Relaxed structures: CoCuAl2

Films of CoCuAl2 with (100) faces were cut to different thicknesses. Each has the bulk's composition, and bare surfaces. Indices refer to the conventional cell of the ordered crystal (Pmn21). The in-plane lattice was held at the bulk's, and all atoms relaxed.

The (100) surface of CoCuAl2 (Pmn21), 4.1 Å film, relaxed in PBEsol (Quantum ESPRESSO):
8
Lattice="4.709 0 0 0 5.0135 0 0 0 15.0617" pbc="T T F"
Al 1.676 1.98 6.274
Cu 4.066 3.111 6.391
Al 4.09 0.5 6.499
Co 1.756 4.435 6.798
Co 2.953 1.928 8.264
Al 0.619 3.007 8.563
Cu 0.643 0.605 8.671
Al 3.033 4.487 8.788

The (100) surface of CoCuAl2 (Pmn21), 8.2 Å film, relaxed in PBEsol (Quantum ESPRESSO):
16
Lattice="4.709 0 0 0 5.0135 0 0 0 19.1851" pbc="T T F"
Al 1.697 1.954 6.188
Cu 4.036 3.065 6.221
Al 4.121 0.455 6.471
Co 1.771 4.442 6.7
Co 2.998 1.922 8.244
Al 0.571 3.108 8.346
Cu 0.648 0.638 8.677
Al 2.865 4.469 8.768
Al 1.844 1.962 10.417
Cu 4.061 3.145 10.508
Al 4.138 0.601 10.839
Co 1.711 4.429 10.942
Co 2.938 1.935 12.485
Al 0.588 2.962 12.715
Cu 0.673 0.558 12.964
Al 3.012 4.461 12.998
